Ta4Si3GeS4 (I-42m)

This crystal was derived from NbSiSe (P4/nmm) by replacing 25% of the Si by Ge in an ordered pattern, then replacing Se by S, then replacing Nb by Ta.

Our DFT code relaxed the cell in r2SCAN+rVV10, with our DFT code's soft PAW datasets, plane waves to 500 eV, Gaussian smearing of 0.1 eV. A copy was also relaxed with rVV10 (our DFT code).

Computing times, on virtual CPUs of a shared AMD EPYC server
Method | k-points | One run
r2SCAN+rVV10 (our DFT code) | 6×6×6 | 75 s on 1 CPU
rVV10 (our DFT code) | 6×6×6 | 41 s on 1 CPU
TM (VASP) | 6×6×6 | not given
SCAN (VASP) | 6×6×6 | not given
HSE06 (VASP) | 4×4×4 | not given
One run is the wall time to compute the 12-atom cell from scratch, at fixed geometry with those k-points, plus any analysis of its bands, orbitals and charges, which differs between methods.

The formation energy's elemental references include the S8 molecule. The density of states is a broadened average over interpolated bands, and can be 20% or more from the value at the Fermi level itself.

The crystal is tetragonal (I-42m). Its primitive cell in POSCAR format:
Ta4Si3GeS4
1.0
-3.4563 3.4563 0
-3.4563 -3.4563 0
3.4563 0 7.7922
Ge Si S Ta
1 3 4 4
Direct
0 0 0
0.5 0.5 0
0 0.5 0
0.5 0 0
0.0544 0.0544 0.6217
0.5673 0.5673 0.6217
0.4327 0.9456 0.3783
0.9456 0.4327 0.3783
0.8671 0.8671 0.2559
0.3889 0.3889 0.2559
0.6111 0.1329 0.7441
0.1329 0.6111 0.7441

Property | r2SCAN+rVV10 | rVV10
Formation energy (eV/atom) | −0.693 | −0.543
Volume per atom (Å³) | 15.51 | 16.25
Bulk modulus (GPa) | n/a | 121
Density of states within 0.4 eV of E_F (states/eV per atom) | 0.38 | 0.42
Shear modulus (GPa) | n/a | 62
Debye temperature from elasticity (K) | n/a | 353
Highest phonon at Γ (cm⁻¹) | 484 | 456

It has no band gap in r2SCAN+rVV10, and the states at the Fermi level are mainly Ta d.

At 0 K, r2SCAN+rVV10 finds no imaginary vibration at the zone centre.